Relaxed structures: Ca5Pb3

Films of Ca5Pb3 with (10-11) faces were cut to different thicknesses. Each has the bulk's composition, and bare surfaces. The in-plane lattice was held at the bulk's, and all atoms relaxed.

The (10-11) surface of Ca5Pb3 (P63/mcm), 5.2 Å film, relaxed in r2SCAN:
16
Lattice="9.4153 0 0 -4.7076 10.6897 0 0 0 18.0126" pbc="T T F"
Ca 5.734 8.168 6.777
Ca 4.712 4.408 7.249
Pb 2.856 7.213 7.429
Pb 5.603 1.303 7.843
Ca 0.069 8.625 7.777
Ca 2.392 1.104 8.131
Pb -1.945 6.024 8.275
Ca 1.263 5.024 9.026
Ca 3.444 10.059 8.987
Pb -2.762 9.059 9.737
Ca 7.024 3.289 9.881
Pb 3.812 3.09 10.17
Ca 4.639 6.458 10.235
Pb 1.851 7.869 10.584
Ca -0.004 10.675 10.764
Ca -1.027 6.914 11.235

The (10-11) surface of Ca5Pb3 (P63/mcm), 5.2 Å film, relaxed in PBEsol:
16
Lattice="9.3465 0 0 -4.6732 10.5638 0 0 0 18.0126" pbc="T T F"
Ca 5.694 8.096 6.786
Ca 4.671 4.365 7.257
Pb 2.842 7.135 7.459
Ca 0.062 8.538 7.778
Pb 5.562 1.287 7.857
Ca 2.369 1.092 8.12
Pb -1.939 5.957 8.278
Ca 1.243 4.944 9.016
Ca 3.431 9.961 8.996
Pb -2.735 8.948 9.735
Ca 6.977 3.249 9.892
Pb 3.784 3.054 10.156
Ca 4.612 6.367 10.235
Pb 1.832 7.77 10.553
Ca 0.002 10.541 10.756
Ca -1.02 6.809 11.227

The (10-11) surface of Ca5Pb3 (P63/mcm), 7.8 Å film, relaxed in r2SCAN:
24
Lattice="9.4153 0 0 -4.7076 10.6897 0 0 0 20.6098" pbc="T T F"
Ca 5.752 8.093 6.554
Pb 2.924 7.1 7.049
Ca 4.895 4.422 7.135
Ca 0.187 8.588 7.768
Ca 2.495 1.28 7.913
Pb 5.656 1.399 7.876
Pb -1.858 6.101 8.332
Ca 1.229 5.262 8.974
Ca 3.375 10.062 9.048
Pb -2.834 9.276 9.441
Ca 4.64 6.575 9.867
Pb 3.651 3.295 10.305
Ca 7.088 3.295 10.305
Ca 4.64 0.014 10.743
Pb 1.874 8.004 11.168
Ca 1.229 1.328 11.636
Ca -1.333 7.217 11.562
Pb 7.557 0.488 12.278
Pb 5.656 5.191 12.734
Ca 2.495 5.31 12.697
Ca 4.895 8.691 12.842
Ca 4.895 2.167 13.474
Pb -1.784 10.179 13.561
Ca 1.044 9.186 14.056

The (10-11) surface of Ca5Pb3 (P63/mcm), 7.8 Å film, relaxed in PBEsol:
24
Lattice="9.3465 0 0 -4.6732 10.5638 0 0 0 20.6098" pbc="T T F"
Ca 5.734 8.059 6.623
Ca 4.85 4.402 7.156
Pb 2.899 7.088 7.15
Ca 0.163 8.52 7.827
Ca 2.431 1.283 7.945
Pb 5.587 1.421 7.918
Pb -1.846 6.035 8.358
Ca 1.212 5.169 9.001
Ca 3.371 10.005 9.045
Pb -2.808 9.171 9.538
Ca 4.626 6.487 9.88
Pb 3.679 3.256 10.305
Ca 7.083 3.256 10.305
Ca 4.626 0.025 10.73
Pb 1.865 7.905 11.071
Ca 1.212 1.343 11.608
Ca -1.302 7.071 11.565
Pb 7.501 0.477 12.252
Pb 5.587 5.091 12.692
Ca 2.431 5.229 12.665
Ca 4.836 8.556 12.783
Ca 4.85 2.11 13.454
Pb -1.775 9.988 13.46
Ca 1.06 9.017 13.987

The (10-11) surface of Ca5Pb3 (P63/mcm), 10.4 Å film, relaxed in r2SCAN:
32
Lattice="9.4153 0 0 -4.7076 10.6897 0 0 0 23.2069" pbc="T T F"
Ca 5.766 7.876 7.048
Ca 4.863 4.184 7.184
Pb 2.782 7.075 7.451
Pb 5.449 1.087 7.784
Ca 2.313 1.093 7.908
Ca -0.059 8.385 7.964
Pb -1.873 5.642 8.317
Ca 1.123 4.931 9.033
Ca 3.276 9.988 9.008
Pb -3.059 9.444 9.7
Pb 3.684 3.019 10.001
Ca 6.957 3.051 9.984
Ca 4.719 6.195 10.058
Pb 1.802 7.679 10.72
Ca 0.037 10.596 10.808
Ca -1.379 7.202 11.369
Ca 1.379 1.584 11.838
Ca 4.671 8.88 12.399
Pb 7.613 1.108 12.487
Ca 4.697 2.592 13.149
Ca 2.459 5.735 13.223
Pb 5.731 5.767 13.206
Pb -1.649 10.032 13.507
Ca -1.123 3.856 14.174
Ca 1.432 9.488 14.199
Pb 1.873 3.144 14.889
Ca 0.059 0.402 15.243
Ca -2.313 7.693 15.299
Pb 3.966 7.699 15.423
Pb 6.634 1.711 15.756
Ca 4.552 4.602 16.023
Ca 3.649 0.911 16.159

The (10-11) surface of Ca5Pb3 (P63/mcm), 10.4 Å film, relaxed in PBEsol:
32
Lattice="9.3465 0 0 -4.6732 10.5638 0 0 0 23.2069" pbc="T T F"
Ca 5.677 7.864 6.996
Ca 4.774 4.199 7.221
Pb 2.746 7.032 7.511
Pb 5.413 1.145 7.84
Ca 2.267 1.116 7.948
Ca -0.06 8.358 7.97
Pb -1.89 5.687 8.347
Ca 1.091 4.881 9.089
Ca 3.277 9.961 9.072
Pb -2.981 9.267 9.709
Pb 3.662 3.017 10.037
Ca 6.917 3.092 10.064
Ca 4.677 6.162 10.061
Pb 1.8 7.627 10.731
Ca 0.034 10.486 10.811
Ca -1.319 7.076 11.428
Ca 1.319 1.607 11.779
Ca 4.639 8.76 12.396
Pb 7.547 1.056 12.476
Ca 4.669 2.52 13.146
Ca 2.429 5.591 13.143
Pb 5.684 5.666 13.17
Pb -1.692 9.979 13.498
Ca -1.091 3.802 14.118
Ca 1.397 9.286 14.135
Pb 1.89 2.996 14.86
Ca 0.06 0.325 15.236
Ca -2.267 7.567 15.259
Pb 3.934 7.538 15.367
Pb 6.6 1.651 15.696
Ca 4.572 4.483 15.986
Ca 3.669 0.819 16.211

The (10-11) surface of Ca5Pb3 (P63/mcm), 13.0 Å film, relaxed in r2SCAN:
40
Lattice="9.4153 0 0 -4.7076 10.6897 0 0 0 25.8041" pbc="T T F"
Ca 5.664 7.993 6.686
Ca 4.783 4.253 7.154
Pb 2.797 7.088 7.369
Ca 2.459 1.014 7.833
Pb 5.604 1.247 7.82
Ca 0.056 8.473 7.834
Pb -1.937 5.911 8.214
Ca 1.118 4.977 8.986
Ca 3.392 10.092 9.166
Pb -2.833 9.118 9.503
Ca 4.716 6.26 9.946
Pb 3.612 3.03 10.029
Ca 6.898 3.315 10.289
Pb 1.871 7.698 10.718
Ca 0.073 10.575 10.754
Ca -1.227 7.167 11.529
Ca 1.425 1.47 11.747
Pb 7.793 0.947 12.216
Ca 4.815 8.664 12.482
Ca 2.669 5.491 12.902
Pb 5.909 5.491 12.902
Ca 4.815 2.319 13.322
Pb -1.622 10.036 13.588
Ca 1.425 9.513 14.057
Ca -1.227 3.816 14.275
Ca 0.073 0.408 15.05
Pb 1.871 3.284 15.086
Ca -2.517 7.668 15.515
Pb 3.612 7.953 15.775
Ca 4.716 4.723 15.858
Pb 6.583 1.865 16.301
Ca 3.392 0.89 16.638
Ca 1.118 6.006 16.818
Pb -1.937 5.072 17.591
Ca 0.056 2.509 17.97
Pb -3.811 9.736 17.984
Ca 2.459 9.969 17.971
Pb 2.797 3.895 18.435
Ca 4.783 6.73 18.65
Ca 5.664 2.99 19.118

The (10-11) surface of Ca5Pb3 (P63/mcm), 13.0 Å film, relaxed in PBEsol:
40
Lattice="9.3465 0 0 -4.6732 10.5638 0 0 0 25.8041" pbc="T T F"
Ca 5.618 7.969 6.772
Ca 4.741 4.254 7.212
Pb 2.769 7.056 7.48
Ca 2.411 1.066 7.889
Pb 5.556 1.279 7.884
Ca 0.043 8.44 7.875
Pb -1.921 5.894 8.272
Ca 1.095 4.915 9.052
Ca 3.386 10.05 9.191
Pb -2.799 9.052 9.576
Ca 4.691 6.208 9.987
Pb 3.62 3.031 10.083
Ca 6.893 3.299 10.313
Pb 1.87 7.652 10.714
Ca 0.075 10.474 10.779
Ca -1.196 7.058 11.547
Ca 1.395 1.496 11.741
Pb 7.715 0.924 12.245
Ca 4.78 8.568 12.486
Ca 2.605 5.427 12.902
Pb 5.84 5.427 12.902
Ca 4.78 2.286 13.318
Pb -1.631 9.929 13.56
Ca 1.395 9.357 14.064
Ca -1.196 3.795 14.257
Ca 0.075 0.379 15.025
Pb 1.87 3.202 15.09
Ca -2.454 7.555 15.491
Pb 3.62 7.822 15.721
Ca 4.691 4.646 15.818
Pb 6.547 1.801 16.228
Ca 3.386 0.803 16.613
Ca 1.095 5.939 16.752
Pb -1.921 4.959 17.532
Ca 0.043 2.414 17.93
Pb -3.79 9.575 17.921
Ca 2.411 9.788 17.915
Pb 2.769 3.798 18.324
Ca 4.741 6.6 18.592
Ca 5.618 2.884 19.033
